Relaxed structures: Ti2O3

Films of Ti2O3 were cut with (001) or (100) faces. Each has the bulk's composition, and bare surfaces. The in-plane lattice was held at the bulk's, and all atoms relaxed.

The (100) surface of Ti2O3 (Pnma), 7.9 Å film, relaxed in PBE (GPAW):
20
Lattice="2.8536 0 0 0 8.1957 0 0 0 20.2054" pbc="T T F"
O 0.713 7.223 6.115
Ti 2.14 8.118 6.85
O 0.713 1.567 7.013
O 2.14 4.465 7.246
Ti 2.14 2.7 7.912
Ti 0.713 5.352 8.395
O 2.14 6.923 8.495
O 0.713 3.466 9.161
O 2.14 1.293 9.517
Ti 0.713 8.067 9.684
Ti 2.14 3.969 10.521
O 0.713 5.391 10.688
O 2.14 7.564 11.045
O 0.713 2.825 11.71
Ti 2.14 1.254 11.81
Ti 0.713 6.798 12.293
O 0.713 0.367 12.96
O 2.14 5.665 13.193
Ti 0.713 4.021 13.356
O 2.14 3.126 14.09
